Relaxed structures: SiH3Cl

In SiH3Cl, every Si atom was replaced by Ge, Sn or Pb. Each began in the structure of SiH3Cl, and the atoms and the lattice relaxed within its symmetry.

SiH3Cl (Cmc21), relaxed in rVV10 (Quantum ESPRESSO):
{"group": "Cmc2_1", "cell": {"a": 6.709, "b": 5.4, "c": 8.206}, "sites": [["Cl", "4a", 0, 0.1698, 0.2648], ["H", "4a", 0, 0.3191, 0.6545], ["H", "8b", 0.1835, 0.3869, 0.9792], ["Si", "4a", 0, 0.4348, 0.0747]]}

SiH3Cl (Cmc21), relaxed in vdW-DF (SIESTA):
{"group": "Cmc2_1", "cell": {"a": 7.274, "b": 5.559, "c": 8.413}, "sites": [["Cl", "4a", 0, 0.1614, 0.2677], ["H", "4a", 0, 0.3419, 0.6485], ["H", "8b", 0.1706, 0.3643, 0.9808], ["Si", "4a", 0, 0.4136, 0.0746]]}

GeH3Cl (Cmc21), relaxed in rVV10 (Quantum ESPRESSO):
{"group": "Cmc2_1", "cell": {"a": 6.821, "b": 5.373, "c": 8.126}, "sites": [["Cl", "4a", 0, 0.163, 0.2737], ["Ge", "4a", 0, 0.4451, 0.0683], ["H", "4a", 0, 0.3066, 0.6602], ["H", "8b", 0.1887, 0.3839, 0.975]]}

GeH3Cl (Cmc21), relaxed in vdW-DF (SIESTA):
{"group": "Cmc2_1", "cell": {"a": 7.431, "b": 5.627, "c": 8.519}, "sites": [["Cl", "4a", 0, 0.1645, 0.2732], ["Ge", "4a", 0, 0.4308, 0.0693], ["H", "4a", 0, 0.3246, 0.6525], ["H", "8b", 0.1749, 0.3713, 0.9787]]}

SnH3Cl (Cmc21), relaxed in rVV10 (Quantum ESPRESSO):
{"group": "Cmc2_1", "cell": {"a": 7.432, "b": 5.49, "c": 8.299}, "sites": [["Cl", "4a", 0, 0.1832, 0.2906], ["H", "4a", 0, 0.2649, 0.6713], ["H", "8b", 0.1983, 0.376, 0.9713], ["Sn", "4a", 0, 0.4847, 0.0479]]}

SnH3Cl (Cmc21), relaxed in vdW-DF (SIESTA):
{"group": "Cmc2_1", "cell": {"a": 8.008, "b": 5.741, "c": 8.643}, "sites": [["Cl", "4a", 0, 0.1947, 0.2908], ["H", "4a", 0, 0.2746, 0.6605], ["H", "8b", 0.1846, 0.3739, 0.9739], ["Sn", "4a", 0, 0.4722, 0.0531]]}

PbH3Cl (Cmc21), relaxed in rVV10 (Quantum ESPRESSO):
{"group": "Cmc2_1", "cell": {"a": 7.335, "b": 5.538, "c": 8.43}, "sites": [["Cl", "4a", 0, 0.1614, 0.2912], ["H", "4a", 0, 0.2639, 0.6812], ["H", "8b", 0.2078, 0.3792, 0.9672], ["Pb", "4a", 0, 0.4912, 0.0455]]}

PbH3Cl (Cmc21), relaxed in r2SCAN+D3(BJ) (our DFT code):
{"group": "Cmc2_1", "cell": {"a": 7.57, "b": 5.613, "c": 8.489}, "sites": [["Cl", "4a", 0, 0.1792, 0.2913], ["H", "4a", 0, 0.2682, 0.673], ["H", "8b", 0.1977, 0.3785, 0.9719], ["Pb", "4a", 0, 0.4912, 0.0442]]}

PbH3Cl (Cmc21), relaxed in vdW-DF (SIESTA):
{"group": "Cmc2_1", "cell": {"a": 7.94, "b": 5.762, "c": 8.762}, "sites": [["Cl", "4a", 0, 0.1784, 0.2934], ["H", "4a", 0, 0.2696, 0.6698], ["H", "8b", 0.1928, 0.376, 0.9716], ["Pb", "4a", 0, 0.4855, 0.0459]]}

GeH3Cl (Cmc21), held on the lattice of SiH3Cl, relaxed in HSE06+D3 (VASP):
{"group": "Cmc2_1", "cell": {"a": 7.151, "b": 5.62, "c": 8.43}, "sites": [["Cl", "4a", 0, 0.1782, 0.2665], ["Ge", "4a", 0, 0.4374, 0.0716], ["H", "4a", 0, 0.3227, 0.6535], ["H", "8b", 0.1775, 0.383, 0.9804]]}

GeH3Cl (Cmc21), held on the lattice of SiH3Cl, relaxed in rVV10 (Quantum ESPRESSO):
{"group": "Cmc2_1", "cell": {"a": 6.707, "b": 5.4, "c": 8.212}, "sites": [["Cl", "4a", 0, 0.1675, 0.2711], ["Ge", "4a", 0, 0.4496, 0.0688], ["H", "4a", 0, 0.3032, 0.6597], ["H", "8b", 0.1918, 0.3891, 0.9763]]}

GeH3Cl (Cmc21), held on the lattice of SiH3Cl, relaxed in r2SCAN+D3(BJ) (our DFT code):
{"group": "Cmc2_1", "cell": {"a": 6.869, "b": 5.522, "c": 8.329}, "sites": [["Cl", "4a", 0, 0.1764, 0.2676], ["Ge", "4a", 0, 0.4441, 0.0704], ["H", "4a", 0, 0.3142, 0.6557], ["H", "8b", 0.1849, 0.3874, 0.9793]]}

GeH3Cl (Cmc21), held on the lattice of SiH3Cl, relaxed in vdW-DF (SIESTA):
{"group": "Cmc2_1", "cell": {"a": 7.273, "b": 5.556, "c": 8.415}, "sites": [["Cl", "4a", 0, 0.1622, 0.2741], ["Ge", "4a", 0, 0.4343, 0.0687], ["H", "4a", 0, 0.32, 0.6548], ["H", "8b", 0.1786, 0.3738, 0.9774]]}
